Sc3CuIn3Si2 (P-62m)

The starting structure is a calculated one from the Alexandria database (agm002356570).

The DFT code relaxed the cell in r2SCAN, with the DFT code's soft PAW datasets, plane waves to 500 eV, Gaussian smearing of 0.1 eV. A copy was also relaxed with the hybrid HSE06 and PBEsol.

Computing times, on virtual CPUs of a shared AMD EPYC server
Method | k-points | One run
r2SCAN | 5×5×8 | 52 s on 1 CPU
PBEsol | 5×5×8 | 24 s on 1 CPU
r2SCAN+D3(BJ)-ATM+SOC | 5×5×8 | 2.3 min on 6 CPUs
HSE06 | 5×5×8 | 49 s on 6 CPUs
One run is the wall time to compute the 9-atom cell from scratch, at fixed geometry with those k-points, plus any analysis of its bands, orbitals and charges, which differs between methods.

The resistivity is only the part that phonons cause in a perfect, ordered crystal, by the Boltzmann equation with harmonic phonons and no thermal expansion. In tests, half of 74 compounds measured 1.1 to 2 times r2SCAN's value, or 1.2 to 2.1 times PBEsol's, in part from their defects. A quarter measured more, carbides often several times as much, and a few about a third less than was computed. The mean over directions is the inverse of the mean conductivity, and is near a polycrystal's value. HSE06 tends to make a metal's bands too wide and its moments too large, so a GGA is often nearer to measurement.

Formation energy (eV/atom): r2SCAN gives −0.474, HSE06 gives −0.461, PBEsol gives −0.467
Volume per atom (Å³): r2SCAN gives 19.17, HSE06 gives 19.23, PBEsol gives 18.69
Resistivity from phonons at 300 K (mean over directions), in μΩ cm: r2SCAN gives 38.0, PBEsol gives 36.6
Bulk modulus (GPa): PBEsol gives 91

It has no band gap in r2SCAN, and the states at the Fermi level are mainly Sc d. It has none in HSE06 either.

At 0 K, r2SCAN finds no imaginary vibration in a supercell of 108 atoms.

The crystal is hexagonal (P-62m). Its primitive cell in extended XYZ format, in Å:
9
Lattice="7.0773 0 0 -3.5387 6.1291 0 0 0 3.9774" pbc="T T T"
Si 3.539 2.043 1.989
Si 0 4.086 1.989
Sc -2.109 3.653 0
Sc 4.218 0 0
Sc 1.43 2.476 0
Cu 0 0 0
In -0.889 1.541 1.989
In 1.779 0 1.989
In 2.649 4.589 1.989